Relaxed structures: AlNbO4

Films of AlNbO4 with (100) faces were cut to different thicknesses. Each has the bulk's composition, and bare surfaces. Indices refer to the conventional cell of the ordered crystal (C2/m). The in-plane lattice was held at the bulk's, and all atoms relaxed.

The (100) surface of AlNbO4 (C2/m), 5.8 Å film, relaxed in PBEsol (Quantum ESPRESSO):
12
Lattice="6.4745 0 0 0 3.7694 0 0 0 17.4665" pbc="T T F"
O 0.89 0 6.699
O 4.198 0 6.697
Al 2.544 0 7.422
Nb 5.781 0 7.631
O 2.542 1.885 7.829
O 5.776 1.885 8.174
O 2.557 0 9.293
O 5.79 0 9.638
Nb 2.552 1.885 9.836
Al 5.788 1.885 10.045
O 0.968 1.885 10.767
O 4.135 1.885 10.769

The (100) surface of AlNbO4 (C2/m), 11.6 Å film, relaxed in PBEsol (Quantum ESPRESSO):
24
Lattice="6.4745 0 0 0 3.7694 0 0 0 23.2524" pbc="T T F"
O 0.519 0 6.536
O 3.511 0 6.983
Nb 5.356 0 7.398
Al 1.896 0 7.84
O 5.375 1.885 7.843
O 1.664 1.885 8.472
O 6.306 0 9.158
Al 6.358 1.885 9.48
O 2.701 0 9.705
Nb 2.898 1.885 10.315
O 4.679 1.885 10.251
O 0.838 1.885 11.014
O 2.879 1.885 12.238
Nb 0.819 1.885 12.938
O 5.512 1.885 13.001
O 1.015 0 13.547
Al 3.833 1.885 13.772
O 3.885 0 14.094
O 2.053 1.885 14.78
Al 1.82 0 15.412
O 4.816 1.885 15.409
Nb 4.835 0 15.854
O 0.205 0 16.27
O 3.197 0 16.716

The (100) surface of AlNbO4 (C2/m), 17.4 Å film, relaxed in PBEsol (Quantum ESPRESSO):
36
Lattice="6.4745 0 0 0 3.7694 0 0 0 29.0384" pbc="T T F"
O 0.522 0 6.524
O 3.503 0 6.988
Nb 5.353 0 7.376
O 5.372 1.885 7.819
Al 1.892 0 7.852
O 1.664 1.885 8.477
O 6.309 0 9.132
Al 6.366 1.885 9.435
O 2.688 0 9.748
O 4.69 1.885 10.236
Nb 2.914 1.885 10.36
O 0.792 1.885 10.997
O 2.899 1.885 12.265
Nb 0.737 1.885 12.882
O 5.449 1.885 13.238
O 1.056 0 13.314
Al 3.744 1.885 13.917
O 3.653 0 14.349
O 1.921 1.885 14.689
Al 1.831 0 15.121
O 4.518 1.885 15.724
O 0.125 0 15.8
Nb 4.838 0 16.156
O 2.676 0 16.773
O 4.783 0 18.041
Nb 2.661 0 18.678
O 0.884 0 18.802
O 2.887 1.885 19.291
Al 5.683 0 19.603
O 5.74 1.885 19.906
O 3.911 0 20.561
O 0.203 0 21.22
Al 3.683 1.885 21.187
Nb 0.221 1.885 21.663
O 2.072 1.885 22.051
O 5.053 1.885 22.514
